Relaxed structures: MoN

One point defect at a time was put into MoN: N vacancy (site 2 of 2); Mo vacancy (site 1 of 2); Mo vacancy (site 2 of 2). The perfect cell has 32 atoms. Its lattice was held, and the atoms relaxed.

A neutral Mo vacancy (site 2 of 2) in MoN (P63mc), 32-atom cell, relaxed in PBEsol (VASP):
{"group": "P3m1", "cell": {"a": 5.682, "c": 11.261}, "sites": [["Mo", "1a", 0, 0, 0.0037], ["Mo", "1a", 0, 0, 0.4827], ["Mo", "1a", 0, 0, 0.7428], ["Mo", "3d", 0.0153, 0.5077, 0.4953], ["Mo", "3d", 0.0204, 0.5102, 0.9983], ["Mo", "3d", 0.5101, 0.0202, 0.7472], ["Mo", "3d", 0.5104, 0.0209, 0.2463], ["N", "1b", "1/3", "2/3", 0.3624], ["N", "1b", "1/3", "2/3", 0.8621], ["N", "1c", "2/3", "1/3", 0.1135], ["N", "1c", "2/3", "1/3", 0.6126], ["N", "3d", 0.1662, 0.3324, 0.6221], ["N", "3d", 0.17, 0.34, 0.1242], ["N", "3d", 0.332, 0.166, 0.8737], ["N", "3d", 0.3338, 0.1669, 0.37]]}
